Relaxed structures: Ge2Si

In Ge2Si, one Si atom in 12 (site 3 of 4) was replaced by Ga, As or Sb. All runs used one cell of 36 atoms, in which the atoms and the lattice relaxed.

Ga substituting for Si (site 3 of 4) in Ge2Si (P3m1), 1 in 12, relaxed in PBEsol (GPAW):
{"group": "P31m", "cell": {"a": 6.873, "c": 19.364}, "sites": [["Ga", "1a", 0, 0, 0.542], ["Ge", "1a", 0, 0, 0.162], ["Ge", "1a", 0, 0, 0.6681], ["Ge", "2b", "1/3", "2/3", 0.1625], ["Ge", "2b", "1/3", "2/3", 0.6667], ["Ge", "3c", 0, 0.3327, 0.8755], ["Ge", "3c", 0, 0.3357, 0.3766], ["Ge", "3c", 0, 0.3375, 0.5036], ["Ge", "3c", 0, 0.6672, 0.7111], ["Ge", "3c", 0, 0.6674, 0.2059], ["Ge", "3c", 0, 0.6683, 0.3327], ["Si", "1a", 0, 0, 0.0376], ["Si", "2b", "1/3", "2/3", 0.0378], ["Si", "2b", "1/3", "2/3", 0.5417], ["Si", "3c", 0, 0.3332, 0.0005], ["Si", "3c", 0, 0.6656, 0.8352]]}

As substituting for Si (site 3 of 4) in Ge2Si (P3m1), 1 in 12, relaxed in PBEsol (GPAW):
{"group": "P31m", "cell": {"a": 6.89, "c": 19.394}, "sites": [["As", "1a", 0, 0, 0.5436], ["Ge", "1a", 0, 0, 0.1614], ["Ge", "1a", 0, 0, 0.6719], ["Ge", "2b", "1/3", "2/3", 0.1615], ["Ge", "2b", "1/3", "2/3", 0.6688], ["Ge", "3c", 0, 0.3327, 0.3743], ["Ge", "3c", 0, 0.3334, 0.8761], ["Ge", "3c", 0, 0.3449, 0.5012], ["Ge", "3c", 0, 0.6643, 0.7124], ["Ge", "3c", 0, 0.6662, 0.3313], ["Ge", "3c", 0, 0.6668, 0.2044], ["Si", "1a", 0, 0, 0.037], ["Si", "2b", "1/3", "2/3", 0.0372], ["Si", "2b", "1/3", "2/3", 0.5452], ["Si", "3c", 0, 0.3334, 0.0008], ["Si", "3c", 0, 0.6669, 0.8363]]}

Sb substituting for Si (site 3 of 4) in Ge2Si (P3m1), 1 in 12, relaxed in PBEsol (GPAW):
{"group": "P31m", "cell": {"a": 6.913, "c": 19.487}, "sites": [["Ge", "1a", 0, 0, 0.1607], ["Ge", "1a", 0, 0, 0.6795], ["Ge", "2b", "1/3", "2/3", 0.1612], ["Ge", "2b", "1/3", "2/3", 0.6691], ["Ge", "3c", 0, 0.3324, 0.8772], ["Ge", "3c", 0, 0.3347, 0.3719], ["Ge", "3c", 0, 0.3597, 0.4981], ["Ge", "3c", 0, 0.6611, 0.7145], ["Ge", "3c", 0, 0.6673, 0.3296], ["Ge", "3c", 0, 0.6675, 0.2034], ["Sb", "1a", 0, 0, 0.5446], ["Si", "1a", 0, 0, 0.0371], ["Si", "2b", "1/3", "2/3", 0.0373], ["Si", "2b", "1/3", "2/3", 0.5453], ["Si", "3c", 0, 0.3331, 0.0013], ["Si", "3c", 0, 0.6652, 0.838]]}
